Relaxed structures: Zr6TiV3Ag2

In Zr6TiV3Ag2, every Zr atom was replaced by Sc, Hf or Ta. Each began in the structure of Zr6TiV3Ag2, and the atoms and the lattice relaxed within its symmetry.

Zr6TiV3Ag2 (I4mm), spin-polarized, relaxed in r2SCAN (doubtful):
{"group": "I4mm", "cell": {"a": 4.737, "c": 21.228}, "sites": [["Ag", "2a", 0, 0, 0.2491], ["Ag", "2a", 0, 0, 0.7487], ["Ti", "2a", 0, 0, 0.4189], ["V", "2a", 0, 0, 0.085], ["V", "2a", 0, 0, 0.5813], ["V", "2a", 0, 0, 0.9175], ["Zr", "4b", 0, 0.5, 0.0026], ["Zr", "4b", 0, 0.5, 0.1605], ["Zr", "4b", 0, 0.5, 0.3367]]}

Sc6TiV3Ag2 (I4mm), spin-polarized, not the ground state, relaxed in PBEsol (doubtful):
{"group": "I4mm", "cell": {"a": 4.777, "c": 19.854}, "sites": [["Ag", "2a", 0, 0, 0.2486], ["Ag", "2a", 0, 0, 0.7488], ["Sc", "4b", 0, 0.5, 0.0032], ["Sc", "4b", 0, 0.5, 0.1618], ["Sc", "4b", 0, 0.5, 0.3355], ["Ti", "2a", 0, 0, 0.4224], ["V", "2a", 0, 0, 0.0855], ["V", "2a", 0, 0, 0.5785], ["V", "2a", 0, 0, 0.9151]]}

Ta6TiV3Ag2 (I4mm), relaxed in PBEsol:
{"group": "I4mm", "cell": {"a": 4.483, "c": 19.429}, "sites": [["Ag", "2a", 0, 0, 0.2488], ["Ag", "2a", 0, 0, 0.7487], ["Ta", "4b", 0, 0.5, 0.0024], ["Ta", "4b", 0, 0.5, 0.1561], ["Ta", "4b", 0, 0.5, 0.341], ["Ti", "2a", 0, 0, 0.4195], ["V", "2a", 0, 0, 0.0832], ["V", "2a", 0, 0, 0.5824], ["V", "2a", 0, 0, 0.9188]]}

Ta6TiV3Ag2 (I4mm), held on the lattice of Zr6TiV3Ag2, relaxed in r2SCAN:
{"group": "I4mm", "cell": {"a": 4.737, "c": 21.228}, "sites": [["Ag", "2a", 0, 0, 0.2487], ["Ag", "2a", 0, 0, 0.7492], ["Ta", "4b", 0, 0.5, 0.003], ["Ta", "4b", 0, 0.5, 0.1452], ["Ta", "4b", 0, 0.5, 0.3502], ["Ti", "2a", 0, 0, 0.4229], ["V", "2a", 0, 0, 0.0806], ["V", "2a", 0, 0, 0.5792], ["V", "2a", 0, 0, 0.9224]]}

Ta6TiV3Ag2 (I4mm), held on the lattice of Zr6TiV3Ag2, relaxed in PBEsol:
{"group": "I4mm", "cell": {"a": 4.571, "c": 21.358}, "sites": [["Ag", "2a", 0, 0, 0.2477], ["Ag", "2a", 0, 0, 0.7475], ["Ta", "4b", 0, 0.5, 0.0042], ["Ta", "4b", 0, 0.5, 0.149], ["Ta", "4b", 0, 0.5, 0.3456], ["Ti", "2a", 0, 0, 0.4238], ["V", "2a", 0, 0, 0.0806], ["V", "2a", 0, 0, 0.5795], ["V", "2a", 0, 0, 0.9234]]}
